Computed properties of Au5Ag6Zn (Immm)

The starting structure is a calculated one from the Alexandria database (agm006133069).

The DFT code relaxed the cell in r2SCAN, with the DFT code's soft PAW datasets, plane waves to 500 eV, Gaussian smearing of 0.1 eV. A copy was also relaxed with PBEsol and the machine-learned potential PET-OMat-S.

Computing times, on virtual CPUs of a shared Intel Xeon server
Method | k-points | One run
r2SCAN | 8×8×8 | 10 min on 6 CPUs
PBEsol | 8×8×8 | 3 min on 4 CPUs
r2SCAN+D4 | 8×8×8 | 4.5 min on 2 CPUs
HSE06 | 8×8×8 | 10 min on 16 CPUs
PET-OMat-S | n/a | under 1 s on 1 CPU
One run is the wall time to compute the 12-atom cell from scratch, at fixed geometry with those k-points, plus any analysis of its bands, orbitals and charges, which differs between methods.

The density of states is a broadened average over interpolated bands, and can be 20% or more from the value at the Fermi level itself.

The crystal is orthorhombic (Immm). Its primitive cell in POSCAR format:
Au5Ag6Zn
1.0
4.0327 0 0
-2.0163 4.1972 6.0678
2.0163 -4.1972 6.0678
Zn Ag Au
1 6 5
Direct
0 0.5 0.5
0.248 0.248 0.752
0.752 0.752 0.248
0.2498 0.5836 0.0839
0.7502 0.4164 0.9161
0.7502 0.0839 0.5836
0.2498 0.9161 0.4164
0.5 0 0
0 0.1699 0.1699
0 0.8301 0.8301
0.5 0.3434 0.3434
0.5 0.6566 0.6566

Property | r2SCAN | PBEsol | PET-OMat-S
Formation energy (eV/atom) | −0.083 | −0.073 | −0.086
Volume per atom (Å³) | 17.12 | 16.56 | 17.58
Bulk modulus (GPa) | n/a | 141 | 104
Density of states within 0.4 eV of E_F (states/eV per atom) | 0.26 | 0.27 | n/a
Shear modulus (GPa) | n/a | 31 | 21
Debye temperature from elasticity (K) | n/a | 197 | 163
Highest phonon at Γ (cm⁻¹) | n/a | 165 | 147

It has no band gap in r2SCAN. It has none in HSE06 either.

At 0 K, PBEsol finds no imaginary vibration at the zone centre.